Relaxed structures: ScAgP2S6

Sheets with different numbers of (0001) layers were taken from layered ScAgP2S6, stacked as in the bulk. Each sheet stands free in vacuum, and its atoms and in-plane lattice relaxed.

ScAgP2S6 (P-31c), relaxed in r2SCAN+D3(BJ) (VASP):
{"group": "P-31c", "cell": {"a": 6.152, "c": 12.828}, "sites": [["Ag", "2d", "1/3", "2/3", 0.75], ["P", "4f", "1/3", "2/3", 0.164], ["S", "12i", 0.0309, 0.3393, 0.3796], ["Sc", "2a", 0, 0, 0.25]]}

ScAgP2S6 (P-31c), relaxed in rev-vdW-DF2 (CP2K):
{"group": "P-31c", "cell": {"a": 6.167, "c": 12.764}, "sites": [["Ag", "2d", "1/3", "2/3", 0.75], ["P", "4f", "1/3", "2/3", 0.1625], ["S", "12i", 0.0286, 0.3344, 0.3822], ["Sc", "2a", 0, 0, 0.25]]}

A sheet of ScAgP2S6 (P-31c), 1 layer, relaxed in r2SCAN+D3(BJ) (VASP):
10
Lattice="6.1545 0 0 -3.0772 5.3299 0 0 0 16.3506" pbc="T T F"
S 0.85 1.809 6.506
S -1.936 3.689 6.506
S 1.086 5.162 6.506
P 0 3.553 7.071
Sc 0 0 8.175
Ag 3.077 1.777 8.175
P 0 3.553 9.279
S -0.85 1.809 9.845
S 1.936 3.689 9.845
S -1.086 5.162 9.845

A sheet of ScAgP2S6 (P-31c), 1 layer, relaxed in rev-vdW-DF2 (CP2K):
10
Lattice="6.1605 0 0 -3.0803 5.3352 0 0 0 16.3506" pbc="T T F"
S 0.85 1.784 6.484
S -1.96 3.707 6.484
S 1.11 5.179 6.484
P 0 3.557 7.06
Sc 0 0 8.175
Ag 3.08 1.778 8.175
P 0 3.557 9.291
S -0.85 1.784 9.866
S 1.96 3.707 9.866
S -1.11 5.179 9.866

A sheet of ScAgP2S6 (P-31c), 2 layers, relaxed in r2SCAN+D3(BJ) (VASP):
20
Lattice="6.1512 0 0 -3.0756 5.3271 0 0 0 22.6733" pbc="T T F"
S 0.855 1.809 6.436
S -1.937 3.682 6.436
S 1.081 5.163 6.436
P 0 3.551 6.998
Sc 0 0 8.101
Ag 3.076 1.776 8.139
P 0 3.551 9.206
S -0.847 1.806 9.772
S 1.936 3.69 9.772
S -1.088 5.158 9.772
S 4.164 0.169 12.901
S 1.14 1.637 12.901
S 3.923 3.521 12.901
P 3.076 1.776 13.468
Ag 0 3.551 14.534
Sc 0 0 14.573
P 3.076 1.776 15.676
S 1.994 0.164 16.237
S 5.012 1.645 16.237
S 2.22 3.518 16.237

A sheet of ScAgP2S6 (P-31c), 2 layers, relaxed in rev-vdW-DF2 (CP2K):
20
Lattice="6.163 0 0 -3.0815 5.3373 0 0 0 22.6733" pbc="T T F"
S 0.851 1.785 6.445
S -1.962 3.708 6.445
S 1.11 5.182 6.445
P 0 3.558 7.016
Sc 0 0 8.136
Ag 3.082 1.779 8.148
P 0 3.558 9.249
S -0.852 1.784 9.825
S 1.962 3.707 9.825
S -1.11 5.183 9.825
S 4.192 0.154 12.848
S 1.119 1.63 12.848
S 3.934 3.553 12.848
P 3.082 1.779 13.425
Sc 0 0 14.537
Ag 0 3.558 14.525
P 3.082 1.779 15.657
S 1.971 0.155 16.228
S 5.043 1.63 16.228
S 2.23 3.552 16.228
